Relaxed structures: BaMgSi

In BaMgSi, one Mg atom in 8 was replaced by Al or Cu. All runs used one cell of 24 atoms, in which the atoms and the lattice relaxed.

BaMgSi (Pnma), relaxed in PBEsol:
{"group": "Pnma", "cell": {"a": 8.141, "b": 4.761, "c": 8.257}, "sites": [["Ba", "4c", 0.0122, 0.25, 0.1789], ["Mg", "4c", 0.1459, 0.25, 0.5709], ["Si", "4c", 0.2003, 0.75, 0.3906]]}

Al substituting for Mg in BaMgSi (Pnma), 1 in 8, relaxed in PBEsol:
24
Lattice="-8.0906 4.6819 -0.0102 8.0906 4.6819 0.0102 -0.0111 -4.6819 -8.3209" pbc="T T T"
Al -2.924 1.17 -7.824
Mg 5.182 1.17 -7.7
Si -5.571 1.17 -7.452
Si 2.407 1.17 -7.39
Ba -0.099 -1.151 -6.893
Ba -0.099 3.492 -6.893
Ba -4.137 3.489 -5.622
Ba 3.953 3.534 -5.612
Si -1.673 1.17 -5.138
Si 6.479 1.17 -5.101
Mg 1.139 1.17 -4.714
Mg 1.153 5.852 -4.694
Mg -1.14 -1.186 -3.624
Mg -1.14 3.527 -3.624
Si -6.47 3.513 -3.236
Si 1.62 3.51 -3.226
Ba 4.117 1.17 -2.769
Ba -3.949 1.17 -2.661
Ba 0.115 1.17 -1.401
Ba 0.067 5.852 -1.41
Si 5.639 3.433 -0.854
Si -2.452 3.59 -0.864
Mg -5.221 3.51 -0.579
Mg 2.87 3.513 -0.569

Cu substituting for Mg in BaMgSi (Pnma), 1 in 8, relaxed in PBEsol:
24
Lattice="-8.0904 4.6773 -0.1726 8.0904 4.6773 0.1726 -0.1867 -4.6773 -8.3928" pbc="T T T"
Cu -3.455 1.169 -8.375
Si -5.848 1.169 -7.653
Mg 5.027 1.169 -7.715
Si 2.265 1.169 -7.411
Ba -0.293 -1.099 -6.857
Ba -0.293 3.438 -6.857
Ba -4.108 3.355 -5.935
Ba 3.982 3.661 -5.762
Si 6.406 1.169 -4.98
Si -1.612 1.169 -4.872
Mg 1.146 1.169 -4.725
Mg 1.093 5.847 -4.748
Mg -1.224 -1.205 -3.543
Mg -1.224 3.543 -3.543
Si -6.487 3.483 -3.415
Si 1.604 3.533 -3.242
Ba -4.01 1.169 -2.691
Ba 4.038 1.169 -2.719
Ba 0.026 1.169 -1.479
Ba 0.026 5.847 -1.391
Si -2.481 3.636 -0.884
Si 5.61 3.38 -0.712
Mg -5.259 3.542 -0.689
Mg 2.831 3.474 -0.516

Cu substituting for Mg in BaMgSi (Pnma), 1 in 8, relaxed in r2SCAN (doubtful: it relaxed to a cell whose proportions differ from the given one's by over 8%):
24
Lattice="-8.1499 4.5992 -0.2324 8.1499 4.5992 0.2324 -0.2353 -4.5992 -9.0863" pbc="T T T"
Cu -3.646 1.15 -9.181
Mg 4.847 1.15 -8.574
Si -5.976 1.15 -8.328
Si 2.173 1.15 -8.025
Ba -0.366 -1.103 -7.403
Ba -0.366 3.403 -7.403
Ba -4.161 3.325 -6.421
Ba 3.989 3.574 -6.189
Si -1.689 1.15 -5.229
Si 6.41 1.15 -5.222
Mg 1.039 1.15 -5.013
Mg 0.993 5.749 -5.021
Mg -1.15 -1.179 -3.94
Mg -1.15 3.478 -3.94
Si -6.503 3.428 -3.806
Si 1.647 3.47 -3.573
Ba -4.084 1.15 -3.01
Ba 4.048 1.15 -2.886
Ba 0.036 1.15 -1.646
Ba 0.052 5.749 -1.548
Si -2.457 3.572 -0.957
Si 5.693 3.327 -0.725
Mg -5.176 3.48 -0.614
Mg 2.974 3.419 -0.381
